Crystal record: MgHg4Se5 (R3m)

This crystal was derived from MgCd4Se5 (R3m) by replacing Cd by Hg.

Our DFT code relaxed the cell in r2SCAN, with our DFT code's soft PAW datasets, plane waves to 500 eV, Gaussian smearing of 0.02 eV. That geometry also served for the hybrid HSE06 (VASP). A copy was also relaxed with PBEsol (our DFT code) and the hybrid B3LYP+SOC (our DFT code).

Computing times, on virtual CPUs of a shared AMD EPYC server
Method | k-points | One run
r2SCAN (our DFT code) | 7×7×7 | 4.2 min on 1 CPU
PBEsol (our DFT code) | 7×7×7 | 2.2 min on 1 CPU
SCAN+rVV10 (VASP) | 7×7×7 | not given
HSE06 (VASP) | 4×4×4 | not given
B3LYP+SOC (our DFT code) | 4×4×4 | 3.9 min on 16 CPUs
One run is the wall time to compute the 10-atom cell from scratch, at fixed geometry with those k-points, plus any analysis of its bands, orbitals and charges, which differs between methods. Semilocal runs correct the energies, forces and stresses of B3LYP+SOC (our DFT code) for a coarse k-mesh, and a single run's time leaves them out.

B3LYP is a global hybrid with parameters that were fitted to molecules.

The crystal is trigonal (R3m). Its primitive cell in POSCAR format:
MgHg4Se5
1.0
2.1732 -3.764 0
2.1732 3.764 0
-2.1732 -1.2547 17.6554
Mg Se Hg
1 5 4
Direct
0.0002 0.0005 0.0007
0.1496 0.2991 0.4487
0.347 0.6939 0.0409
0.5506 0.1011 0.6517
0.7485 0.497 0.2455
0.9515 0.9029 0.8544
0.2001 0.4002 0.6003
0.3977 0.7954 0.1931
0.601 0.202 0.803
0.799 0.598 0.3971

Mg has 4 Se at 2.58 to 2.61 Å; Hg has 4 Se at 2.67 to 2.69 Å.

Band gap (eV): r2SCAN gives 0.00, HSE06 gives 0.25, PBEsol gives 0.00, B3LYP+SOC gives 0.25
Formation energy (eV/atom): r2SCAN gives −0.490, PBEsol gives −0.404
Volume per atom (Å³): r2SCAN gives 28.88, PBEsol gives 28.29, B3LYP+SOC gives 30.17
Highest TO phonon at Γ (cm⁻¹): r2SCAN gives 285, PBEsol gives 279

It has no band gap in r2SCAN. mBJ in the program VASP has no result, as it failed a test of convergence.

At 0 K, r2SCAN finds no imaginary vibration at the zone centre.